Tetragonal Y2Hf2GeSi from first principles

This crystal was built from Y2Ti2GeSi (P4mm) by replacing Ti by Hf.

The geometry is from r2SCAN (our DFT code, 500 eV cutoff) under symmetry constraints. Values from PBEsol (our DFT code) follow a separate relaxation.

Computing times, on virtual CPUs of a shared AMD EPYC server
Method | k-points | One run
r2SCAN (our DFT code) | 9×9×5 | 70 s on 1 CPU
PBEsol (our DFT code) | 9×9×5 | 42 s on 1 CPU
SCAN (GPAW) | 9×9×5 | not given
HSE06 (our DFT code) | 7×7×4 | 64 s on 4 CPUs
One run is the wall time to compute the 6-atom cell from scratch, at fixed geometry with those k-points, plus any analysis of its bands, orbitals and charges, which differs between methods.

The plasma energy is the unscreened one, from the bands' slopes on the Fermi surface, which was sampled on a fine grid of its own, and not on the k-mesh. It is not the plasmon's energy, which is shifted by transitions between bands. Among metals that have been measured, Drude fits to optical data mostly come within 10% of such values for simple and noble metals. They are up to about 40% lower for transition metals and their compounds, and lower still for strongly correlated ones. The mean over directions is a root mean square, and can be far from the value in any one direction: here the values in the basal plane and along c differ by a factor of up to 2.1. Spin-orbit coupling can matter with Hf: in tests on metals with 5d elements, it lowered the plasma energy by 5% typically and 17% at most. The resistivity is only the part that phonons cause in a perfect, ordered crystal, by the Boltzmann equation with harmonic phonons and no thermal expansion. In tests, half of 74 compounds measured 1.1 to 2 times r2SCAN's value, or 1.2 to 2.1 times PBEsol's, in part from their defects. A quarter measured more, carbides often several times as much, and a few about a third less than was computed. Spin-orbit coupling is left out, and can matter with Hf: in tests with Ta, W, Re, Ir and Pt, leaving it out put the resistivity 4 to 36% low. The mean over directions is the inverse of the mean conductivity, and is near a polycrystal's value.

data_Y2Hf2GeSi
_symmetry_space_group_name_H-M 'P4mm'
_symmetry_Int_Tables_number 99
_cell_length_a 4.172
_cell_length_b 4.172
_cell_length_c 7.799
_cell_angle_alpha 90
_cell_angle_beta 90
_cell_angle_gamma 90
loop_
_atom_site_label
_atom_site_fract_x
_atom_site_fract_y
_atom_site_fract_z
Si1 0.5 0.5 0.9118
Hf1 0 0.5 0.6624
Ge1 0 0 0.4012
Y1 0 0 0.0031
Y2 0.5 0.5 0.3108

At 0 K, r2SCAN finds no imaginary vibration in a supercell of 108 atoms.

Formation energy (eV/atom): r2SCAN gives −0.724, PBEsol gives −0.698
Volume per atom (Å³): r2SCAN gives 22.62, PBEsol gives 21.92
Resistivity from phonons at 300 K (mean over directions), in μΩ cm: r2SCAN gives 57.5, PBEsol gives 57.4
Drude plasma energy (mean over directions), in eV: r2SCAN gives 2.77, PBEsol gives 2.87

It has no band gap in r2SCAN, and the states at the Fermi level are mainly Hf d and Y d. It has none in HSE06 either.